AlGa3H12 (R-3m)

This crystal was modelled from AlH3 (Fd-3m) by replacing 75% of the Al by Ga in an ordered pattern.

Method
We optimised the atoms and lattice with plane-wave PBE in VASP, keeping the symmetry. For comparison we relaxed it with the machine-learned potential PET-OMat-S and r2SCAN (VASP).

Computing times, on virtual CPUs of a shared server
Method | k-points | One run
PBE (VASP) | 5×5×5 | 2.1 min on 1 CPU
r2SCAN (VASP) | 5×5×5 | 3.2 min on 2 CPUs
PET-OMat-S | n/a | under 1 s on 1 CPU
One run is the wall time to compute the 16-atom cell from scratch, at fixed geometry with those k-points, plus any analysis of its bands, orbitals and charges, which differs between methods.

Structure
Trigonal, R-3m (No. 166, hexagonal axes), with a = 6.553 Å, c = 16.012 Å
H 18h (0.0785, 0.5392, 0.1059), 18h (0.4130, 0.2065, 0.0222)
Ga 9e (0, 1/2, 0)
Al 3b (0, 0, 1/2)

Al has 6 H at 1.74 Å; Ga has 6 H at 1.75 Å.

Stability
At 0 K, PBE finds no imaginary vibration at the zone centre. In PBE it is unstable against its elements.

Properties
Property | PBE | PET-OMat-S | r2SCAN
Band gap (eV) | 0.74 | n/a | 1.18
Formation energy (eV/atom) | 0.189 | 0.165 | 0.157
Volume per atom (Å³) | 12.41 | 12.47 | 11.97
Bulk modulus (GPa) | 32 | 28 | n/a
Harmonic-mean electron mass (m_e) | 0.328 | n/a | n/a
Harmonic-mean hole mass (m_e) | 0.47 | n/a | n/a
Shear modulus (GPa) | 29 | 27 | n/a

In PBE the gap is indirect; the valence edge is mainly H s.